Relaxed structures: Pb2CaNSb

In Pb2CaNSb, every Ca atom was replaced by Mg, Mn or Cd. Each began in the structure of Pb2CaNSb, and the atoms and the lattice relaxed within its symmetry.

Pb2CaNSb (P4/mmm), unstable to distortion according to a learned potential, relaxed in PBEsol (VASP):
{"group": "P4/mmm", "cell": {"a": 5.029, "c": 4.739}, "sites": [["Ca", "1a", 0, 0, 0], ["N", "1b", 0, 0, 0.5], ["Pb", "2e", 0, 0.5, 0.5], ["Sb", "1c", 0.5, 0.5, 0]]}

Pb2CaNSb (P4/mmm), unstable to distortion according to a learned potential, relaxed in LDA (GPAW):
{"group": "P4/mmm", "cell": {"a": 4.958, "c": 4.698}, "sites": [["Ca", "1a", 0, 0, 0], ["N", "1b", 0, 0, 0.5], ["Pb", "2e", 0, 0.5, 0.5], ["Sb", "1c", 0.5, 0.5, 0]]}

Pb2CaNSb (P4/mmm), unstable to distortion according to a learned potential, relaxed in OFR2 (VASP):
{"group": "P4/mmm", "cell": {"a": 5.036, "c": 4.75}, "sites": [["Ca", "1a", 0, 0, 0], ["N", "1b", 0, 0, 0.5], ["Pb", "2e", 0, 0.5, 0.5], ["Sb", "1c", 0.5, 0.5, 0]]}

Pb2CaNSb (P4/mmm), unstable to distortion according to a learned potential, relaxed in SCAN (VASP):
{"group": "P4/mmm", "cell": {"a": 5.067, "c": 4.728}, "sites": [["Ca", "1a", 0, 0, 0], ["N", "1b", 0, 0, 0.5], ["Pb", "2e", 0, 0.5, 0.5], ["Sb", "1c", 0.5, 0.5, 0]]}

Pb2MgNSb (P4/mmm), unstable to distortion according to a learned potential, relaxed in PBEsol (VASP):
{"group": "P4/mmm", "cell": {"a": 5.266, "c": 4.051}, "sites": [["Mg", "1a", 0, 0, 0], ["N", "1b", 0, 0, 0.5], ["Pb", "2e", 0, 0.5, 0.5], ["Sb", "1c", 0.5, 0.5, 0]]}

Pb2MgNSb (P4/mmm), unstable to distortion according to a learned potential, relaxed in OFR2 (VASP):
{"group": "P4/mmm", "cell": {"a": 5.273, "c": 4.049}, "sites": [["Mg", "1a", 0, 0, 0], ["N", "1b", 0, 0, 0.5], ["Pb", "2e", 0, 0.5, 0.5], ["Sb", "1c", 0.5, 0.5, 0]]}

Pb2MgNSb (P4/mmm), unstable to distortion according to a learned potential, relaxed in SCAN (VASP):
{"group": "P4/mmm", "cell": {"a": 5.316, "c": 4.004}, "sites": [["Mg", "1a", 0, 0, 0], ["N", "1b", 0, 0, 0.5], ["Pb", "2e", 0, 0.5, 0.5], ["Sb", "1c", 0.5, 0.5, 0]]}

Pb2MnNSb (P4/mmm), spin-polarized, not the ground state, unstable to distortion according to a learned potential, relaxed in PBEsol (VASP):
{"group": "P4/mmm", "cell": {"a": 5.471, "c": 3.686}, "sites": [["Mn", "1a", 0, 0, 0], ["N", "1b", 0, 0, 0.5], ["Pb", "2e", 0, 0.5, 0.5], ["Sb", "1c", 0.5, 0.5, 0]]}

Pb2MnNSb (P4/mmm), spin-polarized, not the ground state, unstable to distortion according to a learned potential, relaxed in SCAN (VASP):
{"group": "P4/mmm", "cell": {"a": 5.495, "c": 3.776}, "sites": [["Mn", "1a", 0, 0, 0], ["N", "1b", 0, 0, 0.5], ["Pb", "2e", 0, 0.5, 0.5], ["Sb", "1c", 0.5, 0.5, 0]]}

Pb2CdNSb (P4/mmm), unstable to distortion according to a learned potential, relaxed in PBEsol (VASP):
{"group": "P4/mmm", "cell": {"a": 5.232, "c": 4.274}, "sites": [["Cd", "1a", 0, 0, 0], ["N", "1b", 0, 0, 0.5], ["Pb", "2e", 0, 0.5, 0.5], ["Sb", "1c", 0.5, 0.5, 0]]}

Pb2CdNSb (P4/mmm), unstable to distortion according to a learned potential, relaxed in LDA (GPAW):
{"group": "P4/mmm", "cell": {"a": 5.206, "c": 4.159}, "sites": [["Cd", "1a", 0, 0, 0], ["N", "1b", 0, 0, 0.5], ["Pb", "2e", 0, 0.5, 0.5], ["Sb", "1c", 0.5, 0.5, 0]]}

Pb2CdNSb (P4/mmm), unstable to distortion according to a learned potential, relaxed in OFR2 (VASP):
{"group": "P4/mmm", "cell": {"a": 5.239, "c": 4.294}, "sites": [["Cd", "1a", 0, 0, 0], ["N", "1b", 0, 0, 0.5], ["Pb", "2e", 0, 0.5, 0.5], ["Sb", "1c", 0.5, 0.5, 0]]}

Pb2CdNSb (P4/mmm), unstable to distortion according to a learned potential, relaxed in SCAN (VASP):
{"group": "P4/mmm", "cell": {"a": 5.29, "c": 4.255}, "sites": [["Cd", "1a", 0, 0, 0], ["N", "1b", 0, 0, 0.5], ["Pb", "2e", 0, 0.5, 0.5], ["Sb", "1c", 0.5, 0.5, 0]]}

Pb2MnNSb (P4/mmm), held on the lattice of Pb2CaNSb, spin-polarized, relaxed in r2SCAN (VASP):
{"group": "P4/mmm", "cell": {"a": 5.098, "c": 4.774}, "sites": [["Mn", "1a", 0, 0, 0], ["N", "1b", 0, 0, 0.5], ["Pb", "2e", 0, 0.5, 0.5], ["Sb", "1c", 0.5, 0.5, 0]]}

Pb2MnNSb (P4/mmm), held on the lattice of Pb2CaNSb, spin-polarized, relaxed in PBEsol (VASP):
{"group": "P4/mmm", "cell": {"a": 5.029, "c": 4.739}, "sites": [["Mn", "1a", 0, 0, 0], ["N", "1b", 0, 0, 0.5], ["Pb", "2e", 0, 0.5, 0.5], ["Sb", "1c", 0.5, 0.5, 0]]}

Pb2MnNSb (P4/mmm), held on the lattice of Pb2CaNSb, spin-polarized, relaxed in SCAN (VASP):
{"group": "P4/mmm", "cell": {"a": 5.067, "c": 4.728}, "sites": [["Mn", "1a", 0, 0, 0], ["N", "1b", 0, 0, 0.5], ["Pb", "2e", 0, 0.5, 0.5], ["Sb", "1c", 0.5, 0.5, 0]]}
